Relaxed structures: Ir2Pd3

Films of Ir2Pd3 with (10-11) faces were cut to different thicknesses. Each has the bulk's composition, and bare surfaces. Indices refer to the conventional cell of the ordered crystal (R-3m). On the cubic axes of the simpler crystal in which Pd and Ir aren't told apart, (10-11) is of the type {733}. The in-plane lattice was held at the bulk's, and all atoms relaxed.

The (10-11) surface of Ir2Pd3 (R-3m), 4.7 Å film, relaxed in r2SCAN:
10
Lattice="11.2856 0.0008 0 -0.334 2.7245 0 0 0 17.248" pbc="T T F"
Pd 8.78 2.459 6.409
Pd 10.992 1.348 7.446
Ir 6.539 2.184 7.45
Ir 4.56 0.559 7.626
Pd 2.054 0.252 8.29
Pd 8.563 1.05 8.958
Ir 6.057 0.743 9.622
Ir 3.745 1.842 9.798
Pd 10.576 2.679 9.802
Pd 1.503 1.567 10.839

The (10-11) surface of Ir2Pd3 (R-3m), 4.7 Å film, relaxed in PBEsol:
10
Lattice="11.204 -0.0015 0 -0.3321 2.7093 0 0 0 17.248" pbc="T T F"
Pd 8.733 2.446 6.437
Pd 10.923 1.339 7.46
Ir 6.491 2.171 7.458
Ir 4.516 0.554 7.619
Pd 2.035 0.249 8.308
Pd 8.505 1.043 8.94
Ir 6.024 0.739 9.629
Ir 3.717 1.831 9.79
Pd 10.489 2.661 9.788
Pd 1.475 1.556 10.811

The (10-11) surface of Ir2Pd3 (R-3m), 7.1 Å film, relaxed in r2SCAN:
15
Lattice="11.2856 0.0008 0 -0.334 2.7245 0 0 0 19.6048" pbc="T T F"
Pd 8.494 2.424 6.592
Ir 4.519 0.554 7.171
Pd 10.92 1.339 7.423
Ir 6.339 2.16 7.972
Pd 2.044 0.251 8.132
Pd 8.616 1.056 8.976
Ir 3.98 1.871 9.316
Pd 10.617 2.684 9.802
Ir 6.303 0.773 10.289
Pd 1.667 1.587 10.628
Pd 8.239 2.393 11.473
Ir 3.944 0.483 11.633
Pd 10.649 1.305 12.182
Ir 5.764 2.089 12.434
Pd 1.789 0.219 13.013

The (10-11) surface of Ir2Pd3 (R-3m), 7.1 Å film, relaxed in PBEsol:
15
Lattice="11.204 -0.0015 0 -0.3321 2.7093 0 0 0 19.6048" pbc="T T F"
Pd 8.459 2.412 6.626
Ir 4.472 0.548 7.17
Pd 10.845 1.33 7.448
Ir 6.291 2.146 7.969
Pd 2.03 0.249 8.157
Pd 8.555 1.049 8.983
Ir 3.952 1.86 9.327
Pd 10.54 2.667 9.802
Ir 6.256 0.767 10.278
Pd 1.654 1.578 10.622
Pd 8.178 2.378 11.448
Ir 3.917 0.48 11.635
Pd 10.567 1.295 12.157
Ir 5.737 2.078 12.434
Pd 1.749 0.214 12.979

The (10-11) surface of Ir2Pd3 (R-3m), 9.4 Å film, relaxed in r2SCAN:
20
Lattice="11.2856 0.0008 0 -0.334 2.7245 0 0 0 21.9615" pbc="T T F"
Pd 8.491 2.424 6.549
Ir 4.497 0.551 7.16
Pd 10.926 1.339 7.411
Ir 6.33 2.159 7.932
Pd 2.055 0.252 8.17
Pd 8.615 1.056 8.906
Ir 4.043 1.878 9.345
Pd 10.649 2.688 9.798
Ir 6.295 0.772 10.319
Pd 1.698 1.591 10.661
Pd 8.251 2.394 11.301
Ir 3.988 0.489 11.642
Pd 10.586 1.298 12.164
Ir 5.906 2.107 12.617
Pd 1.669 0.205 13.055
Pd 8.228 1.009 13.792
Ir 3.619 1.826 14.029
Pd 10.309 2.647 14.551
Ir 5.786 0.709 14.801
Pd 1.458 1.562 15.413

The (10-11) surface of Ir2Pd3 (R-3m), 9.4 Å film, relaxed in PBEsol:
20
Lattice="11.204 -0.0015 0 -0.3321 2.7093 0 0 0 21.9615" pbc="T T F"
Pd 8.457 2.412 6.591
Ir 4.452 0.546 7.165
Pd 10.852 1.33 7.444
Ir 6.281 2.145 7.942
Pd 2.038 0.25 8.204
Pd 8.553 1.049 8.922
Ir 4.001 1.865 9.354
Pd 10.568 2.671 9.806
Ir 6.249 0.766 10.311
Pd 1.679 1.581 10.669
Pd 8.197 2.38 11.293
Ir 3.959 0.485 11.651
Pd 10.512 1.289 12.156
Ir 5.876 2.095 12.608
Pd 1.656 0.203 13.04
Pd 8.17 1.002 13.757
Ir 3.595 1.816 14.019
Pd 10.228 2.629 14.518
Ir 5.757 0.706 14.797
Pd 1.419 1.549 15.37
